Relaxed structures: GaAlP2

Films of GaAlP2 with (100) faces were cut to different thicknesses. Each has the bulk's composition, and bare surfaces. Indices refer to the conventional cell of the ordered crystal (Pmn21). On the hexagonal axes of the simpler crystal in which Al and Ga aren't told apart, (100) is of the type {11-20}. The in-plane lattice was held at the bulk's, and all atoms relaxed.

The (100) surface of GaAlP2 (Pmn21), 3.8 Å film, relaxed in PBEsol (VASP):
8
Lattice="6.6627 0 0 0 6.3298 0 0 0 14.9236" pbc="T T F"
P 6.057 0.917 6.333
P 3.944 4.068 6.307
Ga 5.826 3.053 7.15
Al 4.171 6.204 7.165
Al 2.491 3.04 7.759
Ga 0.837 6.218 7.773
P 2.719 0.903 8.617
P 0.606 4.081 8.59

The (100) surface of GaAlP2 (Pmn21), 5.8 Å film, relaxed in PBEsol (VASP):
12
Lattice="6.6627 0 0 0 6.3298 0 0 0 16.8472" pbc="T T F"
P 6.248 0.832 6.32
P 3.76 3.986 6.312
Ga 5.767 3.012 6.861
Al 4.224 6.182 6.864
Ga 0.472 0.126 8.424
P 2.765 0.887 8.424
Al 2.857 3.315 8.424
P 0.558 4.046 8.424
Ga 5.767 3.012 9.986
Al 4.224 6.182 9.983
P 6.248 0.832 10.527
P 3.76 3.986 10.536

The (100) surface of GaAlP2 (Pmn21), 7.7 Å film, relaxed in PBEsol (VASP):
16
Lattice="6.6627 0 0 0 6.3298 0 0 0 18.7708" pbc="T T F"
P 6.212 0.822 6.337
P 3.798 3.976 6.294
Ga 5.757 2.983 6.958
Al 4.243 6.135 6.983
Ga 0.522 0.08 8.344
Al 2.817 3.263 8.312
P 0.563 4.025 8.435
P 2.766 0.868 8.454
P 6.1 0.861 10.336
P 3.897 4.033 10.317
Ga 6.14 3.245 10.427
Al 3.845 0.098 10.459
Al 2.42 2.971 11.788
Ga 0.906 6.148 11.813
P 0.451 3.987 12.434
P 2.864 0.812 12.477
